HfTiZr2O2 (Cm)

HfTiZr2O2 was modelled from HfZrO (P3m1) by replacing 50% of the Hf by Ti in an ordered pattern, then rearranging the Zr and Hf atoms into a pattern of space group Cm.

Method
Structure relaxed by r2SCAN in our DFT code. Also run on that structure: the hybrid HSE06 (our DFT code). Relaxed separately: PBEsol (our DFT code) and the machine-learned potential MACE-MPA-0.

Computing times, on virtual CPUs of a shared AMD EPYC server
Method | k-points | One run
r2SCAN (our DFT code) | 6×6×6 | 3.1 min on 1 CPU
r2SCAN (GPAW) | 6×6×6 | not given
PBEsol (our DFT code) | 6×6×6 | 1.8 min on 1 CPU
r2SCAN (our DFT code, second run) | 6×6×6 | 2.4 min on 1 CPU
HSE06 (our DFT code) | 6×6×6 | 5.2 min on 8 CPUs
MACE-MPA-0 | n/a | under 1 s on 1 CPU
PBEsol+DMFT (w2dynamics) | 6×6×6 | not given
One run is the wall time to compute the 12-atom cell from scratch, at fixed geometry with those k-points, plus any analysis of its bands, orbitals and charges, which differs between methods. DMFT's k-points and times are for primitive cells, which can have fewer atoms, and one run covers its bands and all the iterations of its loop.

HSE06 tends to make a metal's bands too wide and its moments too large, so a GGA is often nearer to measurement. The density of states is a broadened average over interpolated bands, and can be 20% or more from the value at the Fermi level itself. The k-mesh alone can make changes of about 3% in the density of states, so its trend here is hardly resolved.

Structure
The crystal is monoclinic (Cm). Its primitive cell in extended XYZ format, in Å:
12
Lattice="1.5858 -2.7621 5.1017 1.5991 -2.7544 -5.1017 6.3644 -0.0032 -0.0084" pbc="T T T"
O 3.066 -1.843 -1.294
O 4.715 -4.698 -1.294
O 6.479 -1.776 -1.283
O 8.018 -4.565 -1.262
Zr 3.174 -3.684 -2.702
Zr 6.373 -3.679 2.458
Zr 6.377 -3.671 -2.644
Zr 4.793 -2.749 -0.023
Hf 3.163 -3.69 2.375
Hf 6.386 -5.507 -0.005
Ti 7.956 -2.76 -5.096
Ti 7.951 -2.767 0.006

Stability
At 0 K, MACE-MPA-0 finds no imaginary vibration at the zone centre.

Properties
Property | r2SCAN | HSE06 | PBEsol | MACE-MPA-0
Formation energy (eV/atom) | −1.884 | n/a | −1.811 | −1.792
Volume per atom (Å³) | 14.92 | n/a | 14.62 | 15.02
Bulk modulus (GPa) | n/a | n/a | n/a | 177
Density of states within 0.4 eV of E_F (states/eV per atom) | 0.33 | 0.25 | 0.41 | n/a

It has no band gap in r2SCAN, and the states at the Fermi level are mainly Zr d and Ti d. It has none in HSE06 either. Dynamical mean-field theory (PBEsol+DMFT in w2dynamics; U = 4.6 eV and J = 0.57 eV on Ti d; a static U of 8 eV on O p) describes the paramagnet at 600 K. Such results depend on U and J, and some true Mott insulators stay metals. The paramagnet is a Fermi liquid. It has a mass enhancement of 1.1 and no large unscreened d moment.